Relaxed structures: Tl

Biaxial strain was applied to pure Tl in the (0001) plane. Positive strain is tensile. The atoms and the rest of the lattice relaxed, so that the only stress is the imposed one.

Tl (P63/mmc), relaxed in PW91 (GPAW) (doubtful: the k-mesh, or the interpolation on it, may be too coarse):
{"group": "P6_3/mmc", "cell": {"a": 3.594, "c": 5.528}, "sites": [["Tl", "2c", "1/3", "2/3", 0.25]]}

Tl (P63/mmc), relaxed in PBEsol (CP2K) (doubtful: the k-mesh, or the interpolation on it, may be too coarse):
{"group": "P6_3/mmc", "cell": {"a": 3.525, "c": 5.456}, "sites": [["Tl", "2c", "1/3", "2/3", 0.25]]}

Tl (P63/mmc), -1% biaxial strain in the (0001) plane, relaxed in PBE (our DFT code) (doubtful: the k-mesh, or the interpolation on it, may be too coarse):
{"group": "P6_3/mmc", "cell": {"a": 3.581, "c": 5.593}, "sites": [["Tl", "2c", "1/3", "2/3", 0.25]]}

Tl (P63/mmc), -1% biaxial strain in the (0001) plane, relaxed in PW91 (GPAW) (doubtful: the k-mesh, or the interpolation on it, may be too coarse):
{"group": "P6_3/mmc", "cell": {"a": 3.558, "c": 5.561}, "sites": [["Tl", "2c", "1/3", "2/3", 0.25]]}

Tl (P63/mmc), -1% biaxial strain in the (0001) plane, relaxed in r2SCAN (our DFT code) (doubtful: the k-mesh, or the interpolation on it, may be too coarse):
{"group": "P6_3/mmc", "cell": {"a": 3.533, "c": 5.514}, "sites": [["Tl", "2c", "1/3", "2/3", 0.25]]}

Tl (P63/mmc), -1% biaxial strain in the (0001) plane, relaxed in PBEsol (CP2K) (doubtful: the k-mesh, or the interpolation on it, may be too coarse):
{"group": "P6_3/mmc", "cell": {"a": 3.489, "c": 5.492}, "sites": [["Tl", "2c", "1/3", "2/3", 0.25]]}

Tl (P63/mmc), -0.5% biaxial strain in the (0001) plane, relaxed in PBE (our DFT code) (doubtful: the k-mesh, or the interpolation on it, may be too coarse):
{"group": "P6_3/mmc", "cell": {"a": 3.599, "c": 5.576}, "sites": [["Tl", "2c", "1/3", "2/3", 0.25]]}

Tl (P63/mmc), -0.5% biaxial strain in the (0001) plane, relaxed in PW91 (GPAW) (doubtful: the k-mesh, or the interpolation on it, may be too coarse):
{"group": "P6_3/mmc", "cell": {"a": 3.576, "c": 5.546}, "sites": [["Tl", "2c", "1/3", "2/3", 0.25]]}

Tl (P63/mmc), -0.5% biaxial strain in the (0001) plane, relaxed in r2SCAN (our DFT code) (doubtful: the k-mesh, or the interpolation on it, may be too coarse):
{"group": "P6_3/mmc", "cell": {"a": 3.551, "c": 5.494}, "sites": [["Tl", "2c", "1/3", "2/3", 0.25]]}

Tl (P63/mmc), -0.5% biaxial strain in the (0001) plane, relaxed in PBEsol (CP2K) (doubtful: the k-mesh, or the interpolation on it, may be too coarse):
{"group": "P6_3/mmc", "cell": {"a": 3.507, "c": 5.473}, "sites": [["Tl", "2c", "1/3", "2/3", 0.25]]}

Tl (P63/mmc), +0.5% biaxial strain in the (0001) plane, relaxed in PBE (our DFT code) (doubtful: the k-mesh, or the interpolation on it, may be too coarse):
{"group": "P6_3/mmc", "cell": {"a": 3.635, "c": 5.541}, "sites": [["Tl", "2c", "1/3", "2/3", 0.25]]}

Tl (P63/mmc), +0.5% biaxial strain in the (0001) plane, relaxed in PW91 (GPAW) (doubtful: the k-mesh, or the interpolation on it, may be too coarse):
{"group": "P6_3/mmc", "cell": {"a": 3.612, "c": 5.509}, "sites": [["Tl", "2c", "1/3", "2/3", 0.25]]}

Tl (P63/mmc), +0.5% biaxial strain in the (0001) plane, relaxed in r2SCAN (our DFT code) (doubtful: the k-mesh, or the interpolation on it, may be too coarse):
{"group": "P6_3/mmc", "cell": {"a": 3.587, "c": 5.455}, "sites": [["Tl", "2c", "1/3", "2/3", 0.25]]}

Tl (P63/mmc), +0.5% biaxial strain in the (0001) plane, relaxed in PBEsol (CP2K) (doubtful: the k-mesh, or the interpolation on it, may be too coarse):
{"group": "P6_3/mmc", "cell": {"a": 3.542, "c": 5.438}, "sites": [["Tl", "2c", "1/3", "2/3", 0.25]]}

Tl (P63/mmc), +1% biaxial strain in the (0001) plane, relaxed in PBE (our DFT code) (doubtful: the k-mesh, or the interpolation on it, may be too coarse):
{"group": "P6_3/mmc", "cell": {"a": 3.653, "c": 5.525}, "sites": [["Tl", "2c", "1/3", "2/3", 0.25]]}

Tl (P63/mmc), +1% biaxial strain in the (0001) plane, relaxed in PW91 (GPAW) (doubtful: the k-mesh, or the interpolation on it, may be too coarse):
{"group": "P6_3/mmc", "cell": {"a": 3.63, "c": 5.492}, "sites": [["Tl", "2c", "1/3", "2/3", 0.25]]}

Tl (P63/mmc), +1% biaxial strain in the (0001) plane, relaxed in r2SCAN (our DFT code) (doubtful: the k-mesh, or the interpolation on it, may be too coarse):
{"group": "P6_3/mmc", "cell": {"a": 3.605, "c": 5.438}, "sites": [["Tl", "2c", "1/3", "2/3", 0.25]]}

Tl (P63/mmc), +1% biaxial strain in the (0001) plane, relaxed in PBEsol (CP2K) (doubtful: the k-mesh, or the interpolation on it, may be too coarse):
{"group": "P6_3/mmc", "cell": {"a": 3.56, "c": 5.421}, "sites": [["Tl", "2c", "1/3", "2/3", 0.25]]}

Tl (P63/mmc), +1% biaxial strain in the (0001) plane, other dimensions held, relaxed in PBE (our DFT code) (doubtful: the k-mesh, or the interpolation on it, may be too coarse):
{"group": "P6_3/mmc", "cell": {"a": 3.653, "c": 5.558}, "sites": [["Tl", "2c", "1/3", "2/3", 0.25]]}

Tl (P63/mmc), +1% biaxial strain in the (0001) plane, other dimensions held, relaxed in PW91 (GPAW) (doubtful: the k-mesh, or the interpolation on it, may be too coarse):
{"group": "P6_3/mmc", "cell": {"a": 3.63, "c": 5.527}, "sites": [["Tl", "2c", "1/3", "2/3", 0.25]]}

Tl (P63/mmc), +1% biaxial strain in the (0001) plane, other dimensions held, relaxed in r2SCAN (our DFT code) (doubtful: the k-mesh, or the interpolation on it, may be too coarse):
{"group": "P6_3/mmc", "cell": {"a": 3.605, "c": 5.475}, "sites": [["Tl", "2c", "1/3", "2/3", 0.25]]}

Tl (P63/mmc), +1% biaxial strain in the (0001) plane, other dimensions held, relaxed in PBEsol (CP2K) (doubtful: the k-mesh, or the interpolation on it, may be too coarse):
{"group": "P6_3/mmc", "cell": {"a": 3.56, "c": 5.456}, "sites": [["Tl", "2c", "1/3", "2/3", 0.25]]}
